Cd2HgZnS4 (Pmm2)

Cd2HgZnS4 was built from Cd2HgZnSe4 (Pmm2; itself made from CdHgSe2 by substitution) by replacing Se by S.

Method
Structure relaxed by HSE06 in our DFT code. Relaxed separately: r2SCAN (our DFT code) and the machine-learned potential MACE-MPA-0.

Computing times, on virtual CPUs of a shared AMD EPYC server
Method | k-points | One run
HSE06 (our DFT code) | 5×3×4 | 53 s on 2 CPUs
r2SCAN (our DFT code) | 6×3×4 | 54 s on 1 CPU
GLLB-SC (GPAW) | 6×3×4 | not given
OFR2 (VASP) | 6×3×4 | not given
DD-r2SCANH (VASP) | 3×2×2 | not given
MACE-MPA-0 | n/a | under 1 s on 1 CPU
One run is the wall time to compute the 8-atom cell from scratch, at fixed geometry with those k-points, plus any analysis of its bands, orbitals and charges, which differs between methods. One run of DD-r2SCANH (VASP) leaves out the run for its permittivity. Semilocal runs correct the energies, forces and stresses of HSE06 (our DFT code) for a coarse k-mesh, and a single run's time leaves them out.

Spin-orbit coupling is left out of the properties listed below, though the crystal holds Hg. The formation energy's elemental references include the S8 molecule.

Structure
data_Cd2HgZnS4
_symmetry_space_group_name_H-M 'Pmm2'
_symmetry_Int_Tables_number 25
_cell_length_a 4.071
_cell_length_b 8.173
_cell_length_c 5.791
_cell_angle_alpha 90
_cell_angle_beta 90
_cell_angle_gamma 90
loop_
_atom_site_label
_atom_site_fract_x
_atom_site_fract_y
_atom_site_fract_z
Zn1 0 0 0.0004
S1 0.5 0 0.7817
S2 0 0.2345 0.2382
S3 0.5 0.5 0.7369
Cd1 0.5 0.2395 0.5006
Hg1 0 0.5 0.0035

Zn has 4 S at 2.36 to 2.40 Å; Cd has 4 S at 2.53 to 2.55 Å; Hg has 4 S at 2.55 to 2.56 Å.

Stability
At 0 K, HSE06 finds no imaginary vibration at the zone centre.

Properties
Property | HSE06 | r2SCAN | MACE-MPA-0
Band gap (eV) | 1.73 | 1.13 | n/a
Formation energy (eV/atom) | −0.687 | −0.706 | −0.549
Volume per atom (Å³) | 24.09 | 23.92 | 24.82
Bulk modulus (GPa) | n/a | n/a | 53
Harmonic-mean electron mass (m_e) | n/a | 0.132 | n/a

In HSE06 the gap is direct. OptB88-vdW in the program VASP disagrees on the band gap, giving 0.63 eV. PBEsol in our DFT code disagrees on the band gap, giving 0.68 eV.